Relaxed structures: GaSb

In GaSb, one Sb atom in 16 was replaced by S, Ge or Sn. All runs used one cell of 32 atoms, in which the atoms and the lattice relaxed.

Ge substituting for Sb in GaSb (F-43m), 1 in 16, relaxed in PBEsol (VASP):
{"group": "I-43m", "cell": {"a": 12.165}, "sites": [["Ga", "8c", 0.1164, 0.1164, 0.1164], ["Ga", "24g", 0.1256, 0.3742, 0.3742], ["Ge", "2a", 0, 0, 0], ["Sb", "6b", 0, 0, 0.5], ["Sb", "24g", 0.0015, 0.248, 0.248]]}

Sn substituting for Sb in GaSb (F-43m), 1 in 16, relaxed in PBEsol (VASP):
{"group": "I-43m", "cell": {"a": 12.221}, "sites": [["Ga", "8c", 0.123, 0.123, 0.123], ["Ga", "24g", 0.1247, 0.1247, 0.6256], ["Sb", "6b", 0, 0, 0.5], ["Sb", "24g", 0.0012, 0.25, 0.25], ["Sn", "2a", 0, 0, 0]]}
